Computed properties of Nb3VSe10 (Pm)

This crystal was derived from V2O5 (Pmmn) by replacing 75% of the V by Nb in an ordered pattern, then replacing O by Se.

The geometry is from r2SCAN (our DFT code, 500 eV cutoff) under symmetry constraints. Values from PBEsol (VASP) and the machine-learned potential PET-MAD-S 1.6+D3(BJ) follow a separate relaxation.

Computing times, on virtual CPUs of a shared AMD EPYC server
Method | k-points | One run
r2SCAN (our DFT code) | 5×2×5 | 2.7 min on 1 CPU
r2SCAN (VASP) | 5×2×5 | not given
PBEsol (VASP) | 5×2×5 | not given
LAK (VASP) | 5×2×5 | not given
TASK (VASP) | 5×2×5 | not given
PET-MAD-S 1.6+D3(BJ) | n/a | under 1 s on 1 CPU
One run is the wall time to compute the 14-atom cell from scratch, at fixed geometry with those k-points, plus any analysis of its bands, orbitals and charges, which differs between methods.

An atom moved by 1.7 Å as the cell relaxed, so its bonds may not be those that it was built with. The cell's proportions changed by 59% as it relaxed.

The crystal is monoclinic (Pm). Its primitive cell in extended XYZ format, in Å:
14
Lattice="4.0844 0 0 0 14.3047 -0.202 0 -0.0823 6.7187" pbc="T T T"
Se 2.042 7.115 5.559
Se 0 0.06 1.084
Se 2.042 5.964 1.92
Se 0 1.092 4.641
Se 2.042 8.354 1.827
Se 0 12.984 4.555
Se 2.042 11.321 1.365
Se 0 9.919 5.242
Se 2.042 2.883 1.476
Se 0 4.246 5.02
Nb 2.042 4.758 6.431
Nb 0 2.379 0.077
Nb 0 12.109 0.118
V 2.042 9.219 6.404

V has 5 Se at 2.27 to 2.63 Å.

Property | Method and value
Formation energy (eV/atom) | r2SCAN gives −0.590, PBEsol gives −0.459
Volume per atom (Å³) | r2SCAN gives 28.03, PBEsol gives 25.49, PET-MAD-S 1.6+D3(BJ) gives 26.57
Bulk modulus (GPa) | PET-MAD-S 1.6+D3(BJ) gives 24

It has no band gap in r2SCAN.

At 0 K, PET-MAD-S 1.6+D3(BJ) finds no imaginary vibration in a supercell of 56 atoms.